Trigonal TlMgBiBr6 from first principles

This crystal was built from CsCdBiBr6 (P312) by replacing Cd by Mg, then replacing Cs by Tl.

The geometry is from HSE06 (our DFT code, 420 eV cutoff) under symmetry constraints. Values from r2SCAN (our DFT code) and the machine-learned potential PET-OMat-S follow a separate relaxation.

Computing times, on virtual CPUs of a shared AMD EPYC server
Method | k-points | One run
HSE06 (our DFT code) | 4×4×3 | 74 s on 2 CPUs
HSE06 (VASP) | 2×2×2 | not given
r2SCAN (our DFT code) | 4×4×3 | 36 s on 1 CPU
HLE17 (VASP) | 4×4×3 | not given
LAK (VASP) | 4×4×3 | not given
r2SCAN0 (our DFT code) | 2×2×2 | 71 s on 1 CPU
HSE06+BSE (VASP) | 4×4×3 | not given
PET-OMat-S | n/a | under 1 s on 1 CPU
One run is the wall time to compute the 9-atom cell from scratch, at fixed geometry with those k-points, plus any analysis of its bands, orbitals and charges, which differs between methods. Semilocal runs correct the energies, forces and stresses of HSE06 (VASP) and r2SCAN0 (our DFT code) for a coarse k-mesh, and a single run's time leaves them out. The time of a method with +BSE in its name includes its semilocal bands and screening, but not the run whose gap it borrows.

Spin-orbit coupling is left out of the properties listed below, though the crystal holds Bi and Tl. The formation energy's elemental references include the Br2 molecule.

The crystal is trigonal (P312). Its primitive cell in extended XYZ format, in Å:
9
Lattice="7.2036 0 0 -3.6018 6.2385 0 0 0 7.3795" pbc="T T T"
Br 2.656 0.117 5.276
Br 5.775 2.242 5.276
Br 2.375 3.88 5.276
Br 4.829 3.88 2.104
Br 4.548 0.117 2.104
Br 1.429 2.242 2.104
Mg 3.602 2.079 3.69
Tl 0 0 0
Bi 0 4.159 3.69

Band gap (eV): HSE06 gives 3.92, r2SCAN gives 3.42
Formation energy (eV/atom): HSE06 gives −1.173, r2SCAN gives −1.281, PET-OMat-S gives −1.183
Volume per atom (Å³): HSE06 gives 36.85, r2SCAN gives 35.84, PET-OMat-S gives 37.40
Bulk modulus (GPa): PET-OMat-S gives 14
Harmonic-mean electron mass (m_e): r2SCAN gives 1.008

In HSE06 the gap is nearly direct; the valence edge is mainly Br p. LDA in our DFT code disagrees on the volume per atom, giving 32.17 Å³. Excitons were added by the Bethe-Salpeter equation (HSE06+BSE, in VASP), on PBEsol bands moved rigidly to the gap of HSE06. The equation's k-mesh and limited bands can put its refractive index 5% off, or 10% near the absorption edge. HSE06's gap is often 1 to 3 eV too narrow in a wide-gap crystal, and about 1 eV in a thin film, which puts the excitons too low by as much, and an index up to 15% too high. In HSE06+BSE, the mean refractive index at 589 nm is 2.41.

At 0 K, HSE06 finds no imaginary vibration at the zone centre, though PBEsol in the program VASP finds a vibration that is very soft or unstable.